Relaxed structures: TiO2

In TiO2, one Ti atom in 16 was replaced by Zr, In or Hf. All runs used one cell of 48 atoms, in which the atoms and the lattice relaxed.

TiO2 (Pbcn), relaxed in r2SCAN+D3(BJ):
{"group": "Pbcn", "cell": {"a": 4.535, "b": 5.494, "c": 4.882}, "sites": [["O", "8d", 0.2291, 0.1175, 0.9193], ["Ti", "4c", 0, 0.1756, 0.25]]}

TiO2 (Pbcn), relaxed in HSE12:
{"group": "Pbcn", "cell": {"a": 4.522, "b": 5.47, "c": 4.869}, "sites": [["O", "8d", 0.228, 0.1183, 0.9191], ["Ti", "4c", 0, 0.1747, 0.25]]}

Zr substituting for Ti in TiO2 (Pbcn), 1 in 16, relaxed in r2SCAN:
{"group": "C2", "cell": {"a": 13.389, "b": 11.057, "c": 9.155, "beta": 132.79}, "sites": [["O", "4c", 0.082, 0.8158, 0.6957], ["O", "4c", 0.0823, 0.0665, 0.2163], ["O", "4c", 0.0845, 0.0659, 0.7208], ["O", "4c", 0.085, 0.5649, 0.7198], ["O", "4c", 0.0853, 0.3148, 0.6992], ["O", "4c", 0.0854, 0.8168, 0.2006], ["O", "4c", 0.0871, 0.3141, 0.2025], ["O", "4c", 0.0935, 0.5728, 0.2411], ["O", "4c", 0.1601, 0.6814, 0.0276], ["O", "4c", 0.1636, 0.1848, 0.5274], ["O", "4c", 0.1651, 0.9328, 0.0518], ["O", "4c", 0.1651, 0.935, 0.5507], ["O", "4c", 0.166, 0.4333, 0.5532], ["O", "4c", 0.1662, 0.1845, 0.0289], ["O", "4c", 0.1664, 0.685, 0.5353], ["O", "4c", 0.174, 0.4314, 0.0536], ["Ti", "2a", 0, 0.9617, 0], ["Ti", "2b", 0, 0.4631, 0.5], ["Ti", "2b", 0, 0.9645, 0.5], ["Ti", "4c", 0.0005, 0.213, 0.2515], ["Ti", "4c", 0.004, 0.7134, 0.256], ["Ti", "4c", 0.2459, 0.0359, 0.4911], ["Ti", "4c", 0.2475, 0.7865, 0.7508], ["Ti", "4c", 0.2479, 0.038, 0.0019], ["Ti", "4c", 0.2498, 0.7844, 0.2494], ["Zr", "2a", 0, 0.4688, 0]]}

Zr substituting for Ti in TiO2 (Pbcn), 1 in 16, relaxed in PBEsol:
{"group": "C2", "cell": {"a": 13.353, "b": 11.019, "c": 9.138, "beta": 132.82}, "sites": [["O", "4c", 0.0817, 0.8159, 0.6951], ["O", "4c", 0.0821, 0.0666, 0.2162], ["O", "4c", 0.0845, 0.0659, 0.721], ["O", "4c", 0.0848, 0.565, 0.7198], ["O", "4c", 0.0852, 0.3149, 0.6987], ["O", "4c", 0.0852, 0.8169, 0.2002], ["O", "4c", 0.087, 0.314, 0.2023], ["O", "4c", 0.0933, 0.5727, 0.2409], ["O", "4c", 0.1603, 0.6815, 0.0274], ["O", "4c", 0.1638, 0.1847, 0.5274], ["O", "4c", 0.1653, 0.9349, 0.5511], ["O", "4c", 0.1654, 0.9328, 0.0523], ["O", "4c", 0.1662, 0.4333, 0.5535], ["O", "4c", 0.1662, 0.1846, 0.0288], ["O", "4c", 0.1665, 0.6848, 0.5351], ["O", "4c", 0.1741, 0.4312, 0.0539], ["Ti", "2a", 0, 0.9614, 0], ["Ti", "2b", 0, 0.4629, 0.5], ["Ti", "2b", 0, 0.9643, 0.5], ["Ti", "4c", 0.0004, 0.2128, 0.2514], ["Ti", "4c", 0.0038, 0.7132, 0.2558], ["Ti", "4c", 0.2457, 0.0361, 0.491], ["Ti", "4c", 0.2475, 0.7867, 0.7506], ["Ti", "4c", 0.2481, 0.0384, 0.002], ["Ti", "4c", 0.2498, 0.7847, 0.2494], ["Zr", "2a", 0, 0.4685, 0]]}

Zr substituting for Ti in TiO2 (Pbcn), 1 in 16, relaxed in r2SCAN+D3(BJ):
{"group": "C2", "cell": {"a": 13.354, "b": 11.016, "c": 9.134, "beta": 132.78}, "sites": [["O", "4c", 0.082, 0.8163, 0.6958], ["O", "4c", 0.0822, 0.0669, 0.216], ["O", "4c", 0.0848, 0.0663, 0.721], ["O", "4c", 0.0849, 0.5653, 0.7197], ["O", "4c", 0.0855, 0.8172, 0.2009], ["O", "4c", 0.0855, 0.3152, 0.6994], ["O", "4c", 0.0872, 0.3145, 0.2028], ["O", "4c", 0.094, 0.5732, 0.2416], ["O", "4c", 0.1597, 0.6807, 0.0274], ["O", "4c", 0.1634, 0.1844, 0.5272], ["O", "4c", 0.1651, 0.9346, 0.5505], ["O", "4c", 0.1651, 0.9323, 0.0517], ["O", "4c", 0.166, 0.4329, 0.5531], ["O", "4c", 0.1661, 0.1842, 0.029], ["O", "4c", 0.1663, 0.6846, 0.5356], ["O", "4c", 0.1738, 0.4309, 0.0532], ["Ti", "2a", 0, 0.9614, 0], ["Ti", "2b", 0, 0.463, 0.5], ["Ti", "2b", 0, 0.9646, 0.5], ["Ti", "4c", 0.0004, 0.2131, 0.2512], ["Ti", "4c", 0.0039, 0.7134, 0.2563], ["Ti", "4c", 0.2456, 0.0359, 0.4906], ["Ti", "4c", 0.2477, 0.7867, 0.7508], ["Ti", "4c", 0.248, 0.038, 0.002], ["Ti", "4c", 0.2497, 0.7843, 0.2494], ["Zr", "2a", 0, 0.4696, 0]]}

Zr substituting for Ti in TiO2 (Pbcn), 1 in 16, relaxed in HSE12:
{"group": "C2", "cell": {"a": 13.319, "b": 10.973, "c": 9.105, "beta": 132.77}, "sites": [["O", "4c", 0.0819, 0.8158, 0.6952], ["O", "4c", 0.0823, 0.0662, 0.2167], ["O", "4c", 0.0844, 0.0659, 0.7212], ["O", "4c", 0.0848, 0.5648, 0.7201], ["O", "4c", 0.0853, 0.3148, 0.6987], ["O", "4c", 0.0853, 0.8167, 0.2001], ["O", "4c", 0.0872, 0.3138, 0.2023], ["O", "4c", 0.0935, 0.5729, 0.2414], ["O", "4c", 0.1603, 0.6814, 0.0273], ["O", "4c", 0.1636, 0.1848, 0.527], ["O", "4c", 0.1651, 0.9329, 0.0523], ["O", "4c", 0.1652, 0.9351, 0.5512], ["O", "4c", 0.1661, 0.4334, 0.5536], ["O", "4c", 0.1662, 0.1845, 0.0287], ["O", "4c", 0.1664, 0.685, 0.5351], ["O", "4c", 0.1743, 0.4314, 0.0541], ["Ti", "2a", 0, 0.961, 0], ["Ti", "2b", 0, 0.4625, 0.5], ["Ti", "2b", 0, 0.964, 0.5], ["Ti", "4c", 0.0004, 0.2124, 0.2514], ["Ti", "4c", 0.0037, 0.7129, 0.2558], ["Ti", "4c", 0.2459, 0.0366, 0.4911], ["Ti", "4c", 0.2474, 0.787, 0.7504], ["Ti", "4c", 0.2479, 0.0384, 0.0018], ["Ti", "4c", 0.2498, 0.7851, 0.2496], ["Zr", "2a", 0, 0.4682, 0]]}

In substituting for Ti in TiO2 (Pbcn), 1 in 16, spin-polarized, relaxed in r2SCAN:
{"group": "C2", "cell": {"a": 13.418, "b": 11.096, "c": 9.135, "beta": 132.69}, "sites": [["In", "2a", 0, 0.4613, 0], ["O", "4c", 0.0803, 0.8146, 0.6926], ["O", "4c", 0.0824, 0.0661, 0.2177], ["O", "4c", 0.083, 0.0652, 0.7196], ["O", "4c", 0.0841, 0.5641, 0.7198], ["O", "4c", 0.0848, 0.8174, 0.1995], ["O", "4c", 0.0849, 0.3148, 0.6983], ["O", "4c", 0.0903, 0.3107, 0.209], ["O", "4c", 0.0932, 0.5757, 0.2404], ["O", "4c", 0.1631, 0.684, 0.0278], ["O", "4c", 0.1642, 0.185, 0.5294], ["O", "4c", 0.1651, 0.1853, 0.0288], ["O", "4c", 0.1651, 0.9341, 0.0529], ["O", "4c", 0.1657, 0.9356, 0.5517], ["O", "4c", 0.1662, 0.6853, 0.5346], ["O", "4c", 0.1662, 0.4343, 0.5537], ["O", "4c", 0.1804, 0.431, 0.0581], ["Ti", "2a", 0, 0.963, 0], ["Ti", "2b", 0, 0.4623, 0.5], ["Ti", "2b", 0, 0.9631, 0.5], ["Ti", "4c", 0.0009, 0.2121, 0.2507], ["Ti", "4c", 0.0048, 0.7114, 0.2529], ["Ti", "4c", 0.2468, 0.7863, 0.7504], ["Ti", "4c", 0.2483, 0.0377, 0.4972], ["Ti", "4c", 0.2486, 0.038, 0.0004], ["Ti", "4c", 0.2492, 0.2865, 0.7499]]}

In substituting for Ti in TiO2 (Pbcn), 1 in 16, spin-polarized, relaxed in PBEsol:
{"group": "C2", "cell": {"a": 13.383, "b": 11.06, "c": 9.114, "beta": 132.68}, "sites": [["In", "2a", 0, 0.4608, 0], ["O", "4c", 0.0801, 0.8147, 0.6923], ["O", "4c", 0.0823, 0.0659, 0.218], ["O", "4c", 0.0828, 0.065, 0.7196], ["O", "4c", 0.084, 0.5642, 0.7198], ["O", "4c", 0.0846, 0.8176, 0.1988], ["O", "4c", 0.0846, 0.3148, 0.6976], ["O", "4c", 0.091, 0.31, 0.2097], ["O", "4c", 0.0931, 0.5757, 0.2402], ["O", "4c", 0.1634, 0.6842, 0.0277], ["O", "4c", 0.1645, 0.185, 0.5296], ["O", "4c", 0.1651, 0.1855, 0.0283], ["O", "4c", 0.1655, 0.9344, 0.0537], ["O", "4c", 0.1659, 0.9354, 0.5522], ["O", "4c", 0.1662, 0.6851, 0.534], ["O", "4c", 0.1664, 0.4344, 0.554], ["O", "4c", 0.181, 0.4308, 0.0588], ["Ti", "2a", 0, 0.9626, 0], ["Ti", "2b", 0, 0.4621, 0.5], ["Ti", "2b", 0, 0.9627, 0.5], ["Ti", "4c", 0.0009, 0.2117, 0.2508], ["Ti", "4c", 0.0044, 0.7113, 0.2527], ["Ti", "4c", 0.246, 0.7865, 0.75], ["Ti", "4c", 0.2483, 0.038, 0.4974], ["Ti", "4c", 0.2489, 0.0387, 0.0007], ["Ti", "4c", 0.2494, 0.287, 0.75]]}

In substituting for Ti in TiO2 (Pbcn), 1 in 16, spin-polarized, relaxed in r2SCAN+D3(BJ):
{"group": "C2", "cell": {"a": 13.383, "b": 11.059, "c": 9.11, "beta": 132.68}, "sites": [["In", "2a", 0, 0.4615, 0], ["O", "4c", 0.0802, 0.815, 0.6926], ["O", "4c", 0.0826, 0.0665, 0.2177], ["O", "4c", 0.0832, 0.0655, 0.7196], ["O", "4c", 0.084, 0.5645, 0.7198], ["O", "4c", 0.085, 0.8179, 0.1999], ["O", "4c", 0.085, 0.3152, 0.6985], ["O", "4c", 0.0905, 0.3111, 0.2094], ["O", "4c", 0.0934, 0.5761, 0.24], ["O", "4c", 0.1629, 0.6837, 0.0278], ["O", "4c", 0.164, 0.1846, 0.5294], ["O", "4c", 0.165, 0.1849, 0.029], ["O", "4c", 0.1651, 0.9337, 0.0526], ["O", "4c", 0.1657, 0.9351, 0.5516], ["O", "4c", 0.1661, 0.6847, 0.5346], ["O", "4c", 0.1661, 0.4339, 0.5533], ["O", "4c", 0.1803, 0.4306, 0.0578], ["Ti", "2a", 0, 0.963, 0], ["Ti", "2b", 0, 0.4621, 0.5], ["Ti", "2b", 0, 0.9632, 0.5], ["Ti", "4c", 0.0007, 0.2121, 0.2506], ["Ti", "4c", 0.0047, 0.7113, 0.2527], ["Ti", "4c", 0.2469, 0.7863, 0.7501], ["Ti", "4c", 0.2482, 0.0377, 0.497], ["Ti", "4c", 0.2485, 0.0381, 0.0005], ["Ti", "4c", 0.2493, 0.2865, 0.7498]]}

In substituting for Ti in TiO2 (Pbcn), 1 in 16, spin-polarized, relaxed in HSE12:
{"group": "C2", "cell": {"a": 13.345, "b": 11.052, "c": 9.081, "beta": 132.7}, "sites": [["In", "2a", 0, 0.2893, 0], ["O", "4c", 0.0694, 0.9364, 0.4709], ["O", "4c", 0.0816, 0.6839, 0.9469], ["O", "4c", 0.083, 0.1859, 0.4474], ["O", "4c", 0.0842, 0.6827, 0.4461], ["O", "4c", 0.0855, 0.4348, 0.4719], ["O", "4c", 0.086, 0.9332, 0.9716], ["O", "4c", 0.0898, 0.4393, 0.9701], ["O", "4c", 0.0941, 0.1739, 0.9481], ["O", "4c", 0.1616, 0.0637, 0.2999], ["O", "4c", 0.1627, 0.5648, 0.7967], ["O", "4c", 0.1637, 0.8161, 0.2774], ["O", "4c", 0.1657, 0.8124, 0.7805], ["O", "4c", 0.1664, 0.3161, 0.7785], ["O", "4c", 0.1666, 0.5631, 0.3014], ["O", "4c", 0.1691, 0.066, 0.8021], ["O", "4c", 0.1828, 0.3191, 0.3051], ["Ti", "2a", 0, 0.7884, 0], ["Ti", "2b", 0, 0.2879, 0.5], ["Ti", "2b", 0, 0.7816, 0.5], ["Ti", "4c", 0.0024, 0.5388, 0.2543], ["Ti", "4c", 0.0081, 0.0444, 0.7662], ["Ti", "4c", 0.2453, 0.7132, 0.9994], ["Ti", "4c", 0.2479, 0.4628, 0.2436], ["Ti", "4c", 0.2484, 0.4626, 0.7487], ["Ti", "4c", 0.2496, 0.2128, 0.5034]]}

Hf substituting for Ti in TiO2 (Pbcn), 1 in 16, relaxed in r2SCAN:
{"group": "C2", "cell": {"a": 13.391, "b": 11.06, "c": 9.143, "beta": 132.8}, "sites": [["Hf", "2a", 0, 0.4647, 0], ["O", "4c", 0.082, 0.8157, 0.6959], ["O", "4c", 0.0829, 0.0663, 0.2173], ["O", "4c", 0.0842, 0.066, 0.7205], ["O", "4c", 0.0851, 0.315, 0.699], ["O", "4c", 0.0851, 0.5651, 0.7198], ["O", "4c", 0.0852, 0.8168, 0.2002], ["O", "4c", 0.087, 0.314, 0.2023], ["O", "4c", 0.0916, 0.5721, 0.2371], ["O", "4c", 0.1615, 0.6825, 0.0281], ["O", "4c", 0.164, 0.1847, 0.5282], ["O", "4c", 0.1651, 0.9333, 0.0518], ["O", "4c", 0.1653, 0.9349, 0.5511], ["O", "4c", 0.1658, 0.1846, 0.029], ["O", "4c", 0.1658, 0.4336, 0.5526], ["O", "4c", 0.1662, 0.6848, 0.5342], ["O", "4c", 0.1735, 0.4319, 0.0534], ["Ti", "2a", 0, 0.9623, 0], ["Ti", "2b", 0, 0.4632, 0.5], ["Ti", "2b", 0, 0.9643, 0.5], ["Ti", "4c", 0.0007, 0.2126, 0.2518], ["Ti", "4c", 0.0036, 0.713, 0.2541], ["Ti", "4c", 0.2463, 0.7862, 0.7497], ["Ti", "4c", 0.247, 0.0363, 0.4935], ["Ti", "4c", 0.2482, 0.038, 0.0018], ["Ti", "4c", 0.25, 0.7853, 0.2494]]}

Hf substituting for Ti in TiO2 (Pbcn), 1 in 16, relaxed in PBEsol:
{"group": "C2", "cell": {"a": 13.357, "b": 11.023, "c": 9.128, "beta": 132.83}, "sites": [["Hf", "2a", 0, 0.4647, 0], ["O", "4c", 0.0817, 0.8157, 0.6953], ["O", "4c", 0.0826, 0.0664, 0.2173], ["O", "4c", 0.0842, 0.066, 0.7207], ["O", "4c", 0.0849, 0.315, 0.6985], ["O", "4c", 0.085, 0.5652, 0.7198], ["O", "4c", 0.0851, 0.8169, 0.1998], ["O", "4c", 0.0871, 0.3139, 0.2022], ["O", "4c", 0.0916, 0.5721, 0.2373], ["O", "4c", 0.1615, 0.6825, 0.0279], ["O", "4c", 0.1642, 0.1847, 0.5281], ["O", "4c", 0.1653, 0.9333, 0.0522], ["O", "4c", 0.1655, 0.9348, 0.5515], ["O", "4c", 0.1659, 0.1847, 0.0289], ["O", "4c", 0.166, 0.4336, 0.553], ["O", "4c", 0.1663, 0.6846, 0.5341], ["O", "4c", 0.1737, 0.4317, 0.0537], ["Ti", "2a", 0, 0.962, 0], ["Ti", "2b", 0, 0.463, 0.5], ["Ti", "2b", 0, 0.9641, 0.5], ["Ti", "4c", 0.0005, 0.2124, 0.2517], ["Ti", "4c", 0.0035, 0.7129, 0.2541], ["Ti", "4c", 0.2464, 0.7864, 0.7496], ["Ti", "4c", 0.2468, 0.0364, 0.4932], ["Ti", "4c", 0.2483, 0.0384, 0.002], ["Ti", "4c", 0.25, 0.7855, 0.2495]]}

Hf substituting for Ti in TiO2 (Pbcn), 1 in 16, relaxed in r2SCAN+D3(BJ):
{"group": "C2", "cell": {"a": 13.357, "b": 11.021, "c": 9.122, "beta": 132.79}, "sites": [["Hf", "2a", 0, 0.4653, 0], ["O", "4c", 0.0821, 0.8161, 0.6961], ["O", "4c", 0.0829, 0.0667, 0.2171], ["O", "4c", 0.0844, 0.0663, 0.7206], ["O", "4c", 0.0851, 0.5655, 0.7198], ["O", "4c", 0.0852, 0.3153, 0.6992], ["O", "4c", 0.0853, 0.8172, 0.2005], ["O", "4c", 0.0872, 0.3144, 0.2026], ["O", "4c", 0.092, 0.5725, 0.2374], ["O", "4c", 0.1612, 0.6819, 0.028], ["O", "4c", 0.1638, 0.1844, 0.5281], ["O", "4c", 0.165, 0.9328, 0.0516], ["O", "4c", 0.1652, 0.9345, 0.5509], ["O", "4c", 0.1658, 0.1843, 0.0291], ["O", "4c", 0.1658, 0.4332, 0.5525], ["O", "4c", 0.1661, 0.6843, 0.5344], ["O", "4c", 0.1733, 0.4315, 0.053], ["Ti", "2a", 0, 0.9621, 0], ["Ti", "2b", 0, 0.4631, 0.5], ["Ti", "2b", 0, 0.9643, 0.5], ["Ti", "4c", 0.0005, 0.2127, 0.2516], ["Ti", "4c", 0.0035, 0.713, 0.2543], ["Ti", "4c", 0.2465, 0.7864, 0.7497], ["Ti", "4c", 0.2468, 0.0363, 0.4931], ["Ti", "4c", 0.2482, 0.0381, 0.0019], ["Ti", "4c", 0.2499, 0.7852, 0.2495]]}

Hf substituting for Ti in TiO2 (Pbcn), 1 in 16, relaxed in HSE12:
{"group": "C2", "cell": {"a": 13.322, "b": 10.977, "c": 9.097, "beta": 132.78}, "sites": [["Hf", "2a", 0, 0.465, 0], ["O", "4c", 0.0819, 0.8157, 0.6953], ["O", "4c", 0.0827, 0.0662, 0.2175], ["O", "4c", 0.0841, 0.066, 0.7209], ["O", "4c", 0.0849, 0.565, 0.7201], ["O", "4c", 0.0851, 0.3149, 0.6986], ["O", "4c", 0.0852, 0.8167, 0.1998], ["O", "4c", 0.0872, 0.3137, 0.2023], ["O", "4c", 0.0923, 0.5726, 0.2388], ["O", "4c", 0.1613, 0.6823, 0.0276], ["O", "4c", 0.1639, 0.1848, 0.5275], ["O", "4c", 0.1651, 0.9332, 0.0523], ["O", "4c", 0.1653, 0.9351, 0.5515], ["O", "4c", 0.1659, 0.4337, 0.5532], ["O", "4c", 0.166, 0.1846, 0.0287], ["O", "4c", 0.1662, 0.6849, 0.5343], ["O", "4c", 0.1741, 0.4318, 0.054], ["Ti", "2a", 0, 0.9615, 0], ["Ti", "2b", 0, 0.4626, 0.5], ["Ti", "2b", 0, 0.9638, 0.5], ["Ti", "4c", 0.0005, 0.2121, 0.2517], ["Ti", "4c", 0.0035, 0.7126, 0.2545], ["Ti", "4c", 0.2464, 0.7867, 0.7496], ["Ti", "4c", 0.2467, 0.0369, 0.4928], ["Ti", "4c", 0.2481, 0.0385, 0.0018], ["Ti", "4c", 0.25, 0.7857, 0.2495]]}
